Relaxed structures: Ti3Pt2NiGe3

In Ti3Pt2NiGe3, one Ge atom in 12 (next to 2 Ni, 2 Pt and 6 Ti) was replaced by Al or In. All runs used one cell of 36 atoms, in which the atoms and the lattice relaxed.

Al substituting for Ge (next to 2 Ni, 2 Pt and 6 Ti) in Ti3Pt2NiGe3 (Imm2), 1 in 12, relaxed in r2SCAN:
{"group": "Fmm2", "cell": {"a": 8.259, "b": 24.788, "c": 11.749}, "sites": [["Al", "4a", 0, 0, 0.2529], ["Ge", "4a", 0, 0, 0.7576], ["Ge", "8b", 0.25, 0.25, 0.0077], ["Ge", "8c", 0, 0.1693, 0.7461], ["Ge", "8c", 0, 0.1694, 0.2459], ["Ge", "16e", 0.2495, 0.0804, 0.9957], ["Ni", "8c", 0, 0.2498, 0.6249], ["Ni", "8d", 0.2499, 0, 0.8746], ["Pt", "8c", 0, 0.0829, 0.6246], ["Pt", "8c", 0, 0.0829, 0.1257], ["Pt", "16e", 0.25, 0.1675, 0.3757], ["Ti", "4a", 0, 0, 0.4918], ["Ti", "4a", 0, 0, 0.9944], ["Ti", "8b", 0.25, 0.25, 0.2432], ["Ti", "8c", 0, 0.1687, 0.504], ["Ti", "8c", 0, 0.1694, 0.0038], ["Ti", "16e", 0.2495, 0.0809, 0.7542]]}

Al substituting for Ge (next to 2 Ni, 2 Pt and 6 Ti) in Ti3Pt2NiGe3 (Imm2), 1 in 12, relaxed in PBEsol:
{"group": "Fmm2", "cell": {"a": 8.216, "b": 24.663, "c": 11.703}, "sites": [["Al", "4a", 0, 0, 0.2534], ["Ge", "4a", 0, 0, 0.7577], ["Ge", "8b", 0.25, 0.25, 0.008], ["Ge", "8c", 0, 0.1693, 0.746], ["Ge", "8c", 0, 0.1694, 0.2459], ["Ge", "16e", 0.2497, 0.0803, 0.9955], ["Ni", "8c", 0, 0.2498, 0.6249], ["Ni", "8d", 0.2497, 0, 0.8745], ["Pt", "8c", 0, 0.0829, 0.6247], ["Pt", "8c", 0, 0.083, 0.1255], ["Pt", "16e", 0.25, 0.1676, 0.8757], ["Ti", "4a", 0, 0, 0.4919], ["Ti", "4a", 0, 0, 0.9941], ["Ti", "8b", 0.25, 0.25, 0.2431], ["Ti", "8c", 0, 0.1688, 0.504], ["Ti", "8c", 0, 0.1694, 0.0039], ["Ti", "16e", 0.2494, 0.0809, 0.7542]]}

In substituting for Ge (next to 2 Ni, 2 Pt and 6 Ti) in Ti3Pt2NiGe3 (Imm2), 1 in 12, relaxed in r2SCAN:
{"group": "Fmm2", "cell": {"a": 8.277, "b": 24.898, "c": 11.783}, "sites": [["Ge", "4a", 0, 0, 0.7585], ["Ge", "8b", 0.25, 0.25, 0.0073], ["Ge", "8c", 0, 0.1696, 0.7459], ["Ge", "8c", 0, 0.1702, 0.2454], ["Ge", "16e", 0.2496, 0.0808, 0.9952], ["In", "4a", 0, 0, 0.2567], ["Ni", "8c", 0, 0.2494, 0.6245], ["Ni", "8d", 0.2415, 0, 0.8791], ["Pt", "8c", 0, 0.0832, 0.6252], ["Pt", "8c", 0, 0.0865, 0.1219], ["Pt", "16e", 0.2495, 0.1678, 0.375], ["Ti", "4a", 0, 0, 0.4975], ["Ti", "4a", 0, 0, 0.9957], ["Ti", "8b", 0.25, 0.25, 0.2427], ["Ti", "8c", 0, 0.1687, 0.5035], ["Ti", "8c", 0, 0.1705, 0.0024], ["Ti", "16e", 0.248, 0.0821, 0.7537]]}

In substituting for Ge (next to 2 Ni, 2 Pt and 6 Ti) in Ti3Pt2NiGe3 (Imm2), 1 in 12, relaxed in PBEsol:
{"group": "Fmm2", "cell": {"a": 8.234, "b": 24.776, "c": 11.731}, "sites": [["Ge", "4a", 0, 0, 0.7585], ["Ge", "8b", 0.25, 0.25, 0.0075], ["Ge", "8c", 0, 0.1697, 0.7459], ["Ge", "8c", 0, 0.1703, 0.2454], ["Ge", "16e", 0.2499, 0.0808, 0.9951], ["In", "4a", 0, 0, 0.2568], ["Ni", "8c", 0, 0.2494, 0.6245], ["Ni", "8d", 0.2415, 0, 0.879], ["Pt", "8c", 0, 0.0832, 0.6252], ["Pt", "8c", 0, 0.0865, 0.1218], ["Pt", "16e", 0.2495, 0.1678, 0.375], ["Ti", "4a", 0, 0, 0.4973], ["Ti", "4a", 0, 0, 0.9957], ["Ti", "8b", 0.25, 0.25, 0.2426], ["Ti", "8c", 0, 0.1687, 0.5036], ["Ti", "8c", 0, 0.1705, 0.0024], ["Ti", "16e", 0.2482, 0.0821, 0.7538]]}
